Relaxed structures: Mg5ZnO6

Films of Mg5ZnO6 with (100) faces were cut to different thicknesses. Each has the bulk's composition, and bare surfaces. The in-plane lattice was held at the bulk's, and all atoms relaxed.

Mg5ZnO6 (C2/m), relaxed in r2SCAN (VASP):
{"group": "C2/m", "cell": {"a": 12.968, "b": 2.978, "c": 5.952, "beta": 103.25}, "sites": [["Mg", "2a", 0, 0, 0], ["Mg", "4i", 0.1657, 0.5, 0.3331], ["Mg", "4i", 0.1667, 0.5, 0.8332], ["O", "4i", 0.0001, 0.5, 0.756], ["O", "4i", 0.1665, 0, 0.0832], ["O", "4i", 0.1685, 0, 0.5844], ["Zn", "2c", 0, 0, 0.5]]}

The (100) surface of Mg5ZnO6 (C2/m), 6.3 Å film, relaxed in r2SCAN (VASP):
12
Lattice="2.9782 0 0 0 5.9517 0 0 0 17.2632" pbc="T T F"
O 1.489 1.486 6.515
O 1.489 4.462 6.476
Mg 0 2.974 6.557
Mg 0 5.95 6.557
O 0 0.035 8.632
Mg 1.489 1.486 8.632
O 0 2.938 8.632
Zn 1.489 4.462 8.632
O 1.489 1.486 10.748
Mg 0 2.974 10.706
Mg 0 5.95 10.706
O 1.489 4.462 10.787

The (100) surface of Mg5ZnO6 (C2/m), 12.7 Å film, relaxed in r2SCAN (VASP):
24
Lattice="2.9782 0 0 0 5.9517 0 0 0 23.5911" pbc="T T F"
O 1.489 1.485 6.522
O 1.489 4.461 6.479
Mg 0 2.97 6.565
Mg 0 5.951 6.565
O 0 0.033 8.642
Mg 1.489 1.486 8.641
O 0 2.937 8.644
Zn 1.489 4.458 8.621
O 1.489 1.486 10.741
Mg 0 2.976 10.746
Mg 0 5.945 10.733
O 1.489 4.46 10.764
Mg 1.489 1.483 12.845
O 0 5.95 12.827
O 0 2.973 12.85
Mg 1.489 4.466 12.858
O 1.489 1.522 14.948
O 1.489 4.426 14.949
Zn 0 0.001 14.97
Mg 0 2.973 14.95
Mg 1.489 1.489 17.026
Mg 1.489 4.46 17.026
O 0 2.974 17.069
O 0 5.95 17.112

The (100) surface of Mg5ZnO6 (C2/m), 19.0 Å film, relaxed in r2SCAN (VASP):
36
Lattice="2.9782 0 0 0 5.9517 0 0 0 29.919" pbc="T T F"
O 1.489 1.488 6.53
O 1.489 4.464 6.489
Mg 0 0.002 6.574
Mg 0 2.974 6.574
Mg 1.489 1.489 8.647
Zn 1.489 4.462 8.635
O 0 0.036 8.651
O 0 2.939 8.652
Mg 0 5.948 10.742
O 1.489 1.488 10.75
Mg 0 2.977 10.752
O 1.489 4.462 10.773
O 0 5.951 12.832
Mg 1.489 1.486 12.856
O 0 2.974 12.857
Mg 1.489 4.463 12.866
O 1.489 1.521 14.959
Mg 0 2.973 14.96
O 1.489 4.425 14.96
Zn 0 5.949 14.96
Mg 1.489 1.483 17.053
O 0 2.972 17.062
Mg 1.489 4.46 17.063
O 0 5.947 17.087
O 1.489 1.484 19.146
Mg 0 2.969 19.167
O 1.489 4.458 19.169
Mg 0 5.949 19.177
Zn 1.489 1.484 21.284
O 0 3.006 21.267
Mg 1.489 4.457 21.272
O 0 5.91 21.268
Mg 0 2.971 23.345
Mg 0 5.944 23.345
O 1.489 1.482 23.43
O 1.489 4.458 23.389
